Crystal record: Ti8FeCoRh2 (I4/mmm)

Ti8FeCoRh2 was built from Ti4CoPd (P4/mmm) by replacing Pd by Rh, then replacing 50% of the Co by Fe in an ordered pattern.

The geometry is from r2SCAN (VASP, 450 eV cutoff) under symmetry constraints. Values from PBEsol (VASP), the machine-learned potential SevenNet-0 and SOGGA11 (VASP) follow a separate relaxation.

Computing times, on virtual CPUs of a shared AMD EPYC server
Method | k-points | One run
r2SCAN (VASP) | 7×7×7 | not given
r2SCAN (GPAW) | 7×7×7 | 31 min on 8 CPUs
PBEsol (VASP) | 7×7×7 | not given
SOGGA11 (VASP) | 7×7×7 | not given
SevenNet-0 | n/a | under 1 s on 1 CPU
One run is the wall time to compute the 12-atom cell from scratch, at fixed geometry with those k-points, plus any analysis of its bands, orbitals and charges, which differs between methods.

The properties listed below are for a state with no moment on Co or Fe. SOGGA11 is a GGA of the Minnesota family, which keeps the gradient expansion to second order and was otherwise fitted to molecules. The density of states is a broadened average over interpolated bands, and can be 20% or more from the value at the Fermi level itself.

The crystal is tetragonal (I4/mmm). Its primitive cell in extended XYZ format, in Å:
12
Lattice="-3.0126 3.0126 0 -3.0126 -3.0126 0 3.0126 0 9.7019" pbc="T T T"
Ti 0 0 3.25
Ti -3.013 0 3.25
Ti 0 0 6.452
Ti -3.013 0 6.452
Ti -1.506 -1.506 1.465
Ti -1.506 1.506 1.465
Ti -1.506 -1.506 8.237
Ti -1.506 1.506 8.237
Fe 0 0 0
Co -3.013 0 0
Rh -1.506 -1.506 4.851
Rh -1.506 1.506 4.851

At 0 K, SevenNet-0 finds no imaginary vibration in a supercell of 48 atoms.

Property | Method and value
Formation energy (eV/atom) | r2SCAN gives −0.415, PBEsol gives −0.457, SevenNet-0 gives −0.458, SOGGA11 gives −0.444
Volume per atom (Å³) | r2SCAN gives 14.68, PBEsol gives 14.24, SevenNet-0 gives 15.01, SOGGA11 gives 15.46
Bulk modulus (GPa) | SevenNet-0 gives 169
Density of states within 0.4 eV of E_F (states/eV per atom) | r2SCAN gives 0.78, PBEsol gives 0.90, SOGGA11 gives 1.02

It has no band gap in r2SCAN.